Ta3Nb4P7 (C2/m)

This crystal was derived from Ta3Nb4N7 (C2/m; itself made from NbN by substitution) by replacing N by P.

VASP relaxed the cell in PBEsol, with PBE PAW potentials (P, Nb_sv, Ta_pv), a 520 eV cutoff, Gaussian smearing of 0.1 eV. A copy was also relaxed with the machine-learned potential MACE-MPA-0.

Computing times, on virtual CPUs of a shared server
Method | k-points | One run
PBEsol (VASP) | 8×8×4 | 3.6 min on 12 CPUs
MS2 (VASP) | 8×8×4 | 4.6 min on 16 CPUs
MACE-MPA-0 | n/a | under 1 s on 1 CPU
One run is the wall time to compute the 14-atom cell from scratch, at fixed geometry with those k-points, plus any analysis of its bands, orbitals and charges, which differs between methods.

The cell's proportions changed by 24% as it relaxed. A machine-learned potential finds that this structure, once disturbed, distorts and gains at least 15 meV per atom. The density of states is a broadened average over interpolated bands, and can be 20% or more from the value at the Fermi level itself. The formation energy's elemental references include orthorhombic P.

Method | Formation energy (eV/atom) | Volume per atom (Å³) | Bulk modulus (GPa) | Density of states within 0.4 eV of E_F (states/eV per atom)
PBEsol | −0.673 | 15.54 | n/a | 0.44
MACE-MPA-0 | −0.642 | 15.70 | 177 | n/a

It has no band gap in PBEsol, and the states at the Fermi level are mainly Nb d and Ta d.

At 0 K, MACE-MPA-0 finds it unstable, with imaginary vibration in a supercell of 56 atoms (down to 43i cm⁻¹).

Monoclinic, C2/m (No. 12), with a = 17.425 Å, b = 3.260 Å, c = 8.649 Å, β = 117.7°
P 4i (0.1375, 0, 0.481), 4i (0.3866, 0, 0.292), 4i (0.7377, 0, 0.117), 2a (0, 0, 0)
Nb 4i (0.2485, 0, 0.349), 4i (0.5783, 0, 0.238)
Ta 2c (0, 0, 1/2), 4i (0.8808, 0, 0.063)